Relaxed structures: CaAgTeI

In CaAgTeI, every I atom was replaced by Cl or Br. Each began in the structure of CaAgTeI, and the atoms and the lattice relaxed within its symmetry.

CaAgTeI (R-3m), relaxed in rev-vdW-DF2 (VASP):
{"group": "R-3m", "cell": {"a": 4.538, "c": 43.343}, "sites": [["Ag", "6c", 0, 0, 0.1857], ["Ca", "6c", 0, 0, 0.4126], ["I", "6c", 0, 0, 0.2941], ["Te", "6c", 0, 0, 0.1199]]}

CaAgTeI (R-3m), relaxed in r2SCAN+D3(BJ) (VASP):
{"group": "R-3m", "cell": {"a": 4.529, "c": 43.521}, "sites": [["Ag", "6c", 0, 0, 0.1854], ["Ca", "6c", 0, 0, 0.4128], ["I", "6c", 0, 0, 0.2938], ["Te", "6c", 0, 0, 0.1202]]}

CaAgTeCl (R-3m), relaxed in rev-vdW-DF2 (VASP):
{"group": "R-3m", "cell": {"a": 4.548, "c": 35.203}, "sites": [["Ag", "6c", 0, 0, 0.1899], ["Ca", "6c", 0, 0, 0.3912], ["Cl", "6c", 0, 0, 0.3048], ["Te", "6c", 0, 0, 0.1091]]}

CaAgTeCl (R-3m), relaxed in r2SCAN+D3(BJ) (VASP):
{"group": "R-3m", "cell": {"a": 4.538, "c": 35.178}, "sites": [["Ag", "6c", 0, 0, 0.1897], ["Ca", "6c", 0, 0, 0.3912], ["Cl", "6c", 0, 0, 0.3049], ["Te", "6c", 0, 0, 0.1093]]}

CaAgTeBr (R-3m), relaxed in rev-vdW-DF2 (VASP):
{"group": "R-3m", "cell": {"a": 4.482, "c": 40.288}, "sites": [["Ag", "6c", 0, 0, 0.1865], ["Br", "6c", 0, 0, 0.2972], ["Ca", "6c", 0, 0, 0.4043], ["Te", "6c", 0, 0, 0.1157]]}

CaAgTeBr (R-3m), relaxed in r2SCAN+D3(BJ) (VASP):
{"group": "R-3m", "cell": {"a": 4.472, "c": 40.263}, "sites": [["Ag", "6c", 0, 0, 0.1863], ["Br", "6c", 0, 0, 0.2973], ["Ca", "6c", 0, 0, 0.4042], ["Te", "6c", 0, 0, 0.1159]]}

CaAgTeBr (R-3m), held on the lattice of CaAgTeI, relaxed in HSE06+D3 (VASP):
{"group": "R-3m", "cell": {"a": 4.555, "c": 43.898}, "sites": [["Ag", "6c", 0, 0, 0.1857], ["Br", "6c", 0, 0, 0.2858], ["Ca", "6c", 0, 0, 0.4128], ["Te", "6c", 0, 0, 0.1207]]}

CaAgTeBr (R-3m), held on the lattice of CaAgTeI, relaxed in rev-vdW-DF2 (VASP):
{"group": "R-3m", "cell": {"a": 4.538, "c": 43.343}, "sites": [["Ag", "6c", 0, 0, 0.1854], ["Br", "6c", 0, 0, 0.2884], ["Ca", "6c", 0, 0, 0.411], ["Te", "6c", 0, 0, 0.1194]]}

CaAgTeBr (R-3m), held on the lattice of CaAgTeI, relaxed in r2SCAN+D3(BJ) (VASP):
{"group": "R-3m", "cell": {"a": 4.529, "c": 43.515}, "sites": [["Ag", "6c", 0, 0, 0.1851], ["Br", "6c", 0, 0, 0.2879], ["Ca", "6c", 0, 0, 0.4114], ["Te", "6c", 0, 0, 0.1198]]}
